Tetragonal Cs2LiAlI6 from first principles

Cs2LiAlI6 was modelled from Cs2CuAlBr6 (P4/mmm; itself made from CsPbBr3 by substitution) by replacing Br by I, then replacing Cu by Li.

Method
VASP relaxed the cell in PBE, with PBE PAW potentials (Li_sv, Al, I, Cs_sv), a 520 eV cutoff, Gaussian smearing of 0.1 eV. A copy was also relaxed with the machine-learned potential PET-OMAD-S.

Computing times, on virtual CPUs of a shared server
Method | k-points | One run
PBE (VASP) | 6×6×3 | 6.4 min on 1 CPU
PET-OMAD-S | n/a | under 1 s on 1 CPU
One run is the wall time to compute the 10-atom cell from scratch, at fixed geometry with those k-points, plus any analysis of its bands, orbitals and charges, which differs between methods.

A machine-learned potential finds that this structure, once disturbed, distorts and gains at least 115 meV per atom. Spin-orbit coupling is left out of the properties listed below, though the crystal holds I. The formation energy's elemental references include the I2 molecule.

Structure
The crystal is tetragonal (P4/mmm). Its primitive cell in fractional coordinates:
a, b, c = 5.88, 5.88, 12.1 Å; α, β, γ = 90°, 90°, 90°
Al 0.5 0.5 0.5
Li 0.5 0.5 0
I 0.5 0 0
I 0 0.5 0
I 0.5 0.5 0.7171
I 0.5 0 0.5
I 0 0.5 0.5
I 0.5 0.5 0.2829
Cs 0 0 0.7786
Cs 0 0 0.2214

Li has 6 I at 2.94 to 3.42 Å; Al has 6 I at 2.63 to 2.94 Å.

Stability
At 0 K, PET-OMAD-S finds it unstable, with imaginary vibration at the zone centre (down to 158i cm⁻¹).

Properties
Method | Band gap (eV) | Formation energy (eV/atom) | Volume per atom (Å³) | Bulk modulus (GPa)
PBE | 0.17 | −1.168 | 41.84 | n/a
PET-OMAD-S | n/a | −1.201 | 38.26 | 14